Crystal record: CaMg2S3 (Immm)

The starting structure is a calculated one from the Alexandria database (agm005833775).

Our DFT code relaxed the cell in r2SCAN, with our DFT code's soft PAW datasets, plane waves to 500 eV, Gaussian smearing of 0.02 eV. That geometry also served for the hybrid HSE06 (our DFT code). A copy was also relaxed with PBEsol (our DFT code).

Computing times, on virtual CPUs of a shared AMD EPYC server
Method | k-points | One run
r2SCAN (our DFT code) | 8×8×8 | 42 s on 1 CPU
PBEsol (our DFT code) | 8×8×8 | 32 s on 1 CPU
r2SCAN+D4 (our DFT code) | 8×8×8 | 21 s on 1 CPU
SCAN+rVV10 (VASP) | 8×8×8 | not given
HSE06 (our DFT code) | 4×4×4 | 42 s on 1 CPU
ωB97X (VASP) | 4×4×4 | not given
One run is the wall time to compute the 6-atom cell from scratch, at fixed geometry with those k-points, plus any analysis of its bands, orbitals and charges, which differs between methods.

The formation energy's elemental references include the S8 molecule.

The crystal is orthorhombic (Immm). Its primitive cell in extended XYZ format, in Å:
6
Lattice="-3.7787 0 0 0 5.4435 0 1.8894 -2.7218 -5.6867" pbc="T T T"
Mg -1.889 2.722 -1.903
Mg 0 0 -3.783
S 0 2.722 0
S 0 2.722 -3.65
S -1.889 0 -2.037
Ca 0 0 0

Ca has 6 S at 2.72 to 2.78 Å; Mg has 6 S at 2.57 to 2.73 Å.

At 0 K, r2SCAN finds no imaginary vibration at the zone centre.

Property | Method and value
Band gap (eV) | r2SCAN gives 3.55, HSE06 gives 4.14, PBEsol gives 2.91
Formation energy (eV/atom) | r2SCAN gives −1.918, PBEsol gives −1.708
Volume per atom (Å³) | r2SCAN gives 19.50, PBEsol gives 19.10
Mean static permittivity | r2SCAN gives 17.7, PBEsol gives 16.7
Bulk modulus (GPa) | PBEsol gives 71
Harmonic-mean electron mass (m_e) | r2SCAN gives 0.457, PBEsol gives 0.439

In r2SCAN the gap is indirect; the valence edge is mainly S p; the conduction edge is mainly Ca d. ωB97X typically makes a semiconductor's gap 4.2 eV too wide. The hybrid ωB97X in the program VASP disagrees on the band gap, giving 8.94 eV. Local-orbital LDA in the program GPAW disagrees on the harmonic-mean electron mass, giving 0.240 m_e. The cohesive energies that follow leave out zero-point motion and spin-orbit coupling. Auxiliary-field quantum Monte Carlo (AFQMC, in our DFT code with VASP) gives a cohesive energy of 4.27 ± 0.05 eV/atom at the r2SCAN geometry, while PBEsol gives 4.31, r2SCAN gives 4.30, Hartree-Fock gives 2.99 and the RPA on Hartree-Fock's orbitals gives 4.04.